Relaxed structures: BaSiP2O8

In BaSiP2O8, every P atom was replaced by N, As or Sb. Each began in the structure of BaSiP2O8, and the atoms and the lattice relaxed within its symmetry.

BaSiN2O8 (C2/m), relaxed in PBEsol (VASP):
{"group": "C2/m", "cell": {"a": 7.357, "b": 4.729, "c": 7.442, "beta": 97.78}, "sites": [["Ba", "2a", 0, 0, 0], ["N", "4i", 0.1283, 0.5, 0.3161], ["O", "4i", 0.1797, 0.5, 0.154], ["O", "4i", 0.2442, 0, 0.5405], ["O", "8j", 0.0062, 0.2577, 0.3234], ["Si", "2c", 0, 0, 0.5]]}

BaSiN2O8 (C2/m), relaxed in r2SCAN (VASP):
{"group": "C2/m", "cell": {"a": 7.339, "b": 4.732, "c": 7.499, "beta": 97.89}, "sites": [["Ba", "2a", 0, 0, 0], ["N", "4i", 0.1272, 0.5, 0.3182], ["O", "4i", 0.1792, 0.5, 0.1567], ["O", "4i", 0.2434, 0, 0.5396], ["O", "8j", 0.0061, 0.2584, 0.3254], ["Si", "2c", 0, 0, 0.5]]}

BaSiAs2O8 (C2/m), relaxed in PBEsol (VASP):
{"group": "C2/m", "cell": {"a": 8.018, "b": 5.221, "c": 7.682, "beta": 94.6}, "sites": [["As", "4i", 0.1314, 0.5, 0.3106], ["Ba", "2a", 0, 0, 0], ["O", "4i", 0.1833, 0.5, 0.1027], ["O", "4i", 0.2188, 0, 0.5202], ["O", "8j", 0.0032, 0.2361, 0.3291], ["Si", "2c", 0, 0, 0.5]]}

BaSiAs2O8 (C2/m), relaxed in r2SCAN (VASP):
{"group": "C2/m", "cell": {"a": 8.023, "b": 5.208, "c": 7.736, "beta": 94.78}, "sites": [["As", "4i", 0.131, 0.5, 0.3119], ["Ba", "2a", 0, 0, 0], ["O", "4i", 0.182, 0.5, 0.1069], ["O", "4i", 0.2177, 0, 0.5241], ["O", "8j", 0.0053, 0.2372, 0.3317], ["Si", "2c", 0, 0, 0.5]]}

BaSiSb2O8 (C2/m), relaxed in PBEsol (VASP):
{"group": "C2/m", "cell": {"a": 8.288, "b": 5.424, "c": 7.725, "beta": 93.51}, "sites": [["Ba", "2a", 0, 0, 0], ["O", "4i", 0.1879, 0.5, 0.0856], ["O", "4i", 0.2121, 0, 0.4891], ["O", "8j", 0.012, 0.2281, 0.6696], ["Sb", "4i", 0.1357, 0.5, 0.3172], ["Si", "2c", 0, 0, 0.5]]}

BaSiSb2O8 (C2/m), relaxed in r2SCAN (VASP):
{"group": "C2/m", "cell": {"a": 8.299, "b": 5.431, "c": 7.789, "beta": 93.77}, "sites": [["Ba", "2a", 0, 0, 0], ["O", "4i", 0.186, 0.5, 0.0883], ["O", "4i", 0.2112, 0, 0.4952], ["O", "8j", 0.0092, 0.2283, 0.6674], ["Sb", "4i", 0.1347, 0.5, 0.3167], ["Si", "2c", 0, 0, 0.5]]}

BaSiSb2O8 (C2/m), held on the lattice of BaSiP2O8, relaxed in HSE06 (VASP):
{"group": "C2/m", "cell": {"a": 7.966, "b": 4.954, "c": 7.665, "beta": 94.14}, "sites": [["Ba", "2a", 0, 0, 0], ["O", "4i", 0.1848, 0.5, 0.0889], ["O", "4i", 0.2148, 0, 0.4716], ["O", "8j", 0.0262, 0.2355, 0.6685], ["Sb", "4i", 0.1427, 0.5, 0.322], ["Si", "2c", 0, 0, 0.5]]}

BaSiSb2O8 (C2/m), held on the lattice of BaSiP2O8, relaxed in PBEsol (VASP):
{"group": "C2/m", "cell": {"a": 7.912, "b": 4.98, "c": 7.598, "beta": 94.57}, "sites": [["Ba", "2a", 0, 0, 0], ["O", "4i", 0.1813, 0.5, 0.0823], ["O", "4i", 0.2157, 0, 0.4649], ["O", "8j", 0.0316, 0.2354, 0.6715], ["Sb", "4i", 0.1421, 0.5, 0.3203], ["Si", "2c", 0, 0, 0.5]]}

BaSiSb2O8 (C2/m), held on the lattice of BaSiP2O8, relaxed in r2SCAN (VASP):
{"group": "C2/m", "cell": {"a": 7.899, "b": 4.969, "c": 7.649, "beta": 94.7}, "sites": [["Ba", "2a", 0, 0, 0], ["O", "4i", 0.1808, 0.5, 0.0848], ["O", "4i", 0.2157, 0, 0.4702], ["O", "8j", 0.0293, 0.2354, 0.6698], ["Sb", "4i", 0.1415, 0.5, 0.3195], ["Si", "2c", 0, 0, 0.5]]}
